Relaxed structures: Rb2PdSSe

In Rb2PdSSe, every S atom was replaced by O or Te. Each began in the structure of Rb2PdSSe, and the atoms and the lattice relaxed within its symmetry.

Rb2PdSSe (Imm2), relaxed in LDA (VASP):
{"group": "Imm2", "cell": {"a": 3.671, "b": 9.741, "c": 7.247}, "sites": [["Pd", "2a", 0, 0, 0.5215], ["Rb", "4d", 0, 0.1915, 0.0001], ["S", "2b", 0, 0.5, 0.2253], ["Se", "2b", 0, 0.5, 0.7976]]}

Rb2PdSSe (Imm2), relaxed in r2SCAN+D3(BJ)-ATM (our DFT code):
{"group": "Imm2", "cell": {"a": 3.711, "b": 9.926, "c": 7.463}, "sites": [["Pd", "2a", 0, 0, 0.5205], ["Rb", "4d", 0, 0.1919, 0.0006], ["S", "2b", 0, 0.5, 0.2241], ["Se", "2b", 0, 0.5, 0.7988]]}

Rb2PdOSe (Imm2), relaxed in PBEsol (our DFT code):
{"group": "Imm2", "cell": {"a": 3.399, "b": 9.829, "c": 6.992}, "sites": [["O", "2b", 0, 0.5, 0.2496], ["Pd", "2a", 0, 0, 0.5591], ["Rb", "4d", 0, 0.1751, 0.9588], ["Se", "2b", 0, 0.5, 0.8182]]}

Rb2PdOSe (Imm2), relaxed in LDA (VASP):
{"group": "Imm2", "cell": {"a": 3.354, "b": 9.639, "c": 6.895}, "sites": [["O", "2b", 0, 0.5, 0.2503], ["Pd", "2a", 0, 0, 0.5596], ["Rb", "4d", 0, 0.1753, 0.9598], ["Se", "2b", 0, 0.5, 0.815]]}

Rb2PdOSe (Imm2), relaxed in r2SCAN+D3(BJ)-ATM (our DFT code):
{"group": "Imm2", "cell": {"a": 3.412, "b": 9.821, "c": 7.044}, "sites": [["O", "2b", 0, 0.5, 0.2492], ["Pd", "2a", 0, 0, 0.5582], ["Rb", "4d", 0, 0.1753, 0.9602], ["Se", "2b", 0, 0.5, 0.8167]]}

Rb2PdTeSe (Imm2), relaxed in PBEsol (our DFT code):
{"group": "Imm2", "cell": {"a": 3.904, "b": 10.415, "c": 7.74}, "sites": [["Pd", "2a", 0, 0, 0.4934], ["Rb", "4d", 0, 0.195, 0.0217], ["Se", "2b", 0, 0.5, 0.7898], ["Te", "2b", 0, 0.5, 0.2179]]}

Rb2PdTeSe (Imm2), relaxed in LDA (VASP):
{"group": "Imm2", "cell": {"a": 3.862, "b": 10.21, "c": 7.619}, "sites": [["Pd", "2a", 0, 0, 0.4932], ["Rb", "4d", 0, 0.1948, 0.0216], ["Se", "2b", 0, 0.5, 0.7873], ["Te", "2b", 0, 0.5, 0.2208]]}

Rb2PdTeSe (Imm2), relaxed in r2SCAN+D3(BJ)-ATM (our DFT code):
{"group": "Imm2", "cell": {"a": 3.909, "b": 10.397, "c": 7.854}, "sites": [["Pd", "2a", 0, 0, 0.4944], ["Rb", "4d", 0, 0.1946, 0.021], ["Se", "2b", 0, 0.5, 0.7892], ["Te", "2b", 0, 0.5, 0.2189]]}
